Relaxed structures: WB

In WB, one W atom in 14 was replaced by Ir or Pt. All runs used one cell of 28 atoms, in which the atoms and the lattice relaxed.

WB (C2/c), relaxed in r2SCAN+SOC:
{"group": "C2/c", "cell": {"a": 3.164, "b": 8.456, "c": 3.09, "beta": 90.02}, "sites": [["B", "4e", 0, 0.4387, 0.75], ["W", "4e", 0, 0.1445, 0.75]]}

WB (C2/c), relaxed in HSE12s:
{"group": "C2/c", "cell": {"a": 3.151, "b": 8.4, "c": 3.088, "beta": 90.03}, "sites": [["B", "4e", 0, 0.4385, 0.75], ["W", "4e", 0, 0.1446, 0.75]]}

Ir substituting for W in WB (C2/c), 1 in 14, relaxed in r2SCAN:
28
Lattice="6.323 0 3.0896 4.7428 -4.2367 -3.0907 4.7428 4.2367 -3.0907" pbc="T T T"
W 6.324 -1.238 -3.905
W 9.498 -1.216 -3.888
B 7.913 0.513 -3.877
B 11.068 0.532 -3.871
W 4.73 -2.994 -2.331
W 7.917 -2.994 -2.305
B 4.722 -0.557 -2.298
B 7.925 -0.557 -2.339
B 11.071 -0.508 -2.325
B 14.219 -0.519 -2.336
Ir 6.324 1.079 -2.318
W 9.515 1.229 -2.329
W 12.653 1.242 -2.324
B 6.324 3.786 -2.318
B 9.485 -3.719 -0.774
W 9.485 -1.202 -0.774
B 1.579 0.532 -0.765
B 4.734 0.513 -0.76
B 7.902 0.525 -0.769
B 11.068 0.525 -0.778
W 7.893 3.019 -0.787
W 11.077 3.019 -0.76
W 3.149 -1.216 -0.749
W 6.323 -1.238 -0.732
B 4.751 -0.519 0.789
B 7.899 -0.508 0.778
W 6.317 1.242 0.777
W 9.455 1.229 0.782

Ir substituting for W in WB (C2/c), 1 in 14, relaxed in PBEsol:
28
Lattice="6.3084 0 3.0794 4.7316 -4.2261 -3.08 4.7316 4.2261 -3.08" pbc="T T T"
W 6.31 -1.235 -3.884
W 9.476 -1.214 -3.875
B 7.894 0.514 -3.861
B 11.042 0.532 -3.858
W 4.716 -2.985 -2.325
W 7.902 -2.985 -2.295
B 4.71 -0.554 -2.291
B 7.907 -0.554 -2.33
B 11.046 -0.51 -2.316
B 14.184 -0.521 -2.325
Ir 6.309 1.091 -2.31
W 9.495 1.226 -2.318
W 12.623 1.237 -2.318
B 6.309 3.777 -2.31
B 9.463 -3.713 -0.77
W 9.463 -1.201 -0.77
B 1.575 0.532 -0.762
B 4.723 0.514 -0.76
B 7.882 0.524 -0.769
B 11.043 0.524 -0.772
W 7.874 3.008 -0.787
W 11.052 3.008 -0.754
W 3.141 -1.214 -0.746
W 6.308 -1.235 -0.737
B 4.741 -0.521 0.784
B 7.88 -0.51 0.775
W 6.303 1.237 0.777
W 9.431 1.226 0.777

Ir substituting for W in WB (C2/c), 1 in 14, relaxed in r2SCAN+SOC:
28
Lattice="6.3334 0 3.086 4.7509 -4.2295 -3.0876 4.7509 4.2295 -3.0876" pbc="T T T"
W 6.335 -1.232 -3.893
W 9.512 -1.213 -3.883
B 7.927 0.516 -3.871
B 11.087 0.531 -3.869
W 4.736 -2.991 -2.33
W 7.933 -2.991 -2.302
B 4.73 -0.551 -2.297
B 7.938 -0.551 -2.335
B 11.09 -0.512 -2.322
B 14.243 -0.521 -2.332
Ir 6.334 1.091 -2.316
W 9.537 1.223 -2.326
W 12.674 1.236 -2.327
B 6.334 3.776 -2.316
B 9.501 -3.714 -0.773
W 9.501 -1.199 -0.773
B 1.581 0.531 -0.763
B 4.742 0.516 -0.761
B 7.914 0.526 -0.772
B 11.088 0.526 -0.775
W 7.907 3.012 -0.786
W 11.095 3.012 -0.761
W 3.156 -1.213 -0.749
W 6.334 -1.232 -0.739
B 4.759 -0.521 0.786
B 7.912 -0.512 0.776
W 6.328 1.236 0.781
W 9.465 1.223 0.78

Ir substituting for W in WB (C2/c), 1 in 14, relaxed in HSE06:
28
Lattice="6.3075 0 3.0873 4.7325 -4.2184 -3.0912 4.7325 4.2184 -3.0912" pbc="T T T"
W 6.311 -1.234 -3.923
W 9.479 -1.215 -3.89
B 7.896 0.512 -3.881
B 11.045 0.53 -3.875
W 4.724 -2.98 -2.33
W 7.895 -2.98 -2.309
B 4.711 -0.559 -2.295
B 7.908 -0.559 -2.344
B 11.047 -0.503 -2.329
B 14.19 -0.516 -2.342
Ir 6.309 1.047 -2.319
W 9.497 1.225 -2.339
W 12.628 1.243 -2.332
B 6.309 3.765 -2.319
B 9.463 -3.697 -0.776
W 9.463 -1.189 -0.776
B 1.574 0.53 -0.764
B 4.723 0.512 -0.758
B 7.881 0.529 -0.769
B 11.045 0.529 -0.783
W 7.873 3.005 -0.789
W 11.053 3.005 -0.762
W 3.139 -1.215 -0.749
W 6.308 -1.234 -0.716
B 4.737 -0.516 0.791
B 7.88 -0.503 0.777
W 6.298 1.243 0.781
W 9.429 1.225 0.787

Pt substituting for W in WB (C2/c), 1 in 14, relaxed in r2SCAN:
28
Lattice="6.3681 0 3.0898 4.7765 -4.2224 -3.0906 4.7765 4.2224 -3.0906" pbc="T T T"
W 6.376 -1.222 -3.864
W 9.552 -1.21 -3.878
B 7.98 0.527 -3.879
B 11.147 0.512 -3.876
W 4.755 -2.991 -2.351
W 7.982 -2.991 -2.285
B 4.747 -0.534 -2.306
B 7.99 -0.534 -2.331
B 11.16 -0.528 -2.323
B 14.316 -0.528 -2.328
Pt 6.369 1.199 -2.318
W 9.608 1.209 -2.329
W 12.74 1.226 -2.343
B 6.369 3.767 -2.318
B 9.553 -3.72 -0.773
W 3.185 -1.21 -0.759
W 6.361 -1.222 -0.772
W 9.553 -1.209 -0.773
B 1.59 0.512 -0.76
B 4.757 0.527 -0.757
B 7.964 0.518 -0.776
B 11.141 0.518 -0.771
W 7.974 3.003 -0.782
W 11.132 3.003 -0.764
B 4.79 -0.528 0.781
B 7.945 -0.528 0.776
W 6.366 1.226 0.796
W 9.497 1.209 0.782

Pt substituting for W in WB (C2/c), 1 in 14, relaxed in PBEsol:
28
Lattice="6.3502 0 3.0806 4.7628 -4.2124 -3.0809 4.7628 4.2124 -3.0809" pbc="T T T"
W 6.358 -1.219 -3.851
W 9.526 -1.209 -3.865
B 7.956 0.528 -3.865
B 11.115 0.513 -3.865
W 4.741 -2.983 -2.344
W 7.96 -2.983 -2.278
B 4.733 -0.535 -2.299
B 7.968 -0.535 -2.323
B 11.128 -0.528 -2.316
B 14.275 -0.529 -2.319
Pt 6.35 1.198 -2.311
W 9.581 1.207 -2.32
W 12.703 1.224 -2.338
B 6.35 3.758 -2.311
B 9.526 -3.712 -0.771
W 3.175 -1.209 -0.756
W 6.343 -1.219 -0.77
W 9.526 -1.205 -0.771
B 1.586 0.513 -0.757
B 4.745 0.528 -0.756
B 7.939 0.519 -0.775
B 11.112 0.519 -0.766
W 7.949 2.993 -0.781
W 11.102 2.993 -0.76
B 4.776 -0.529 0.778
B 7.923 -0.528 0.774
W 6.348 1.224 0.797
W 9.47 1.207 0.779

Pt substituting for W in WB (C2/c), 1 in 14, relaxed in r2SCAN+SOC:
28
Lattice="6.3748 0 3.087 4.7816 -4.2174 -3.0881 4.7816 4.2174 -3.0881" pbc="T T T"
W 6.383 -1.218 -3.859
W 9.559 -1.209 -3.873
B 7.987 0.529 -3.875
B 11.159 0.51 -3.874
W 4.76 -2.989 -2.348
W 7.99 -2.989 -2.285
B 4.754 -0.531 -2.305
B 7.997 -0.531 -2.327
B 11.172 -0.531 -2.322
B 14.331 -0.528 -2.325
Pt 6.375 1.209 -2.316
W 9.619 1.203 -2.326
W 12.752 1.223 -2.344
B 6.375 3.76 -2.316
B 9.563 -3.714 -0.773
W 3.192 -1.209 -0.759
W 6.368 -1.218 -0.774
W 9.563 -1.208 -0.773
B 1.592 0.51 -0.758
B 4.763 0.529 -0.758
B 7.971 0.519 -0.777
B 11.154 0.519 -0.769
W 7.984 2.999 -0.78
W 11.141 2.999 -0.766
B 4.794 -0.528 0.779
B 7.954 -0.531 0.776
W 6.373 1.223 0.798
W 9.506 1.203 0.78

Pt substituting for W in WB (C2/c), 1 in 14, relaxed in HSE06:
28
Lattice="6.3546 0 3.0866 4.7672 -4.2045 -3.0893 4.7672 4.2045 -3.0893" pbc="T T T"
W 6.366 -1.219 -3.865
W 9.536 -1.205 -3.879
B 7.964 0.528 -3.879
B 11.125 0.51 -3.878
W 4.744 -2.976 -2.354
W 7.968 -2.976 -2.281
B 4.736 -0.53 -2.304
B 7.976 -0.53 -2.332
B 11.14 -0.527 -2.323
B 14.287 -0.528 -2.33
Pt 6.356 1.185 -2.318
W 9.593 1.203 -2.33
W 12.717 1.222 -2.349
B 6.356 3.75 -2.318
B 9.533 -3.704 -0.774
W 3.176 -1.205 -0.756
W 6.346 -1.219 -0.771
W 9.533 -1.202 -0.774
B 1.586 0.51 -0.758
B 4.748 0.528 -0.756
B 7.945 0.519 -0.776
B 11.121 0.519 -0.772
W 7.958 2.987 -0.785
W 11.109 2.987 -0.764
B 4.779 -0.528 0.782
B 7.926 -0.527 0.775
W 6.35 1.222 0.8
W 9.474 1.203 0.782

Pt substituting for W in WB (C2/c), 1 in 14, relaxed in HSE12s:
28
Lattice="6.343 0 3.0815 4.7586 -4.1962 -3.0843 4.7586 4.1962 -3.0843" pbc="T T T"
W 6.353 -1.217 -3.859
W 9.519 -1.203 -3.873
B 7.95 0.526 -3.873
B 11.106 0.51 -3.871
W 4.737 -2.97 -2.348
W 7.952 -2.97 -2.28
B 4.727 -0.531 -2.3
B 7.961 -0.531 -2.328
B 11.119 -0.525 -2.319
B 14.262 -0.527 -2.327
Pt 6.344 1.183 -2.314
W 9.574 1.201 -2.327
W 12.694 1.22 -2.343
B 6.344 3.743 -2.314
B 9.516 -3.696 -0.773
W 3.17 -1.203 -0.755
W 6.335 -1.217 -0.768
W 9.516 -1.2 -0.773
B 1.583 0.51 -0.757
B 4.739 0.526 -0.755
B 7.932 0.518 -0.775
B 11.1 0.518 -0.772
W 7.942 2.982 -0.783
W 11.089 2.982 -0.764
B 4.77 -0.527 0.781
B 7.913 -0.525 0.773
W 6.338 1.22 0.796
W 9.458 1.201 0.781
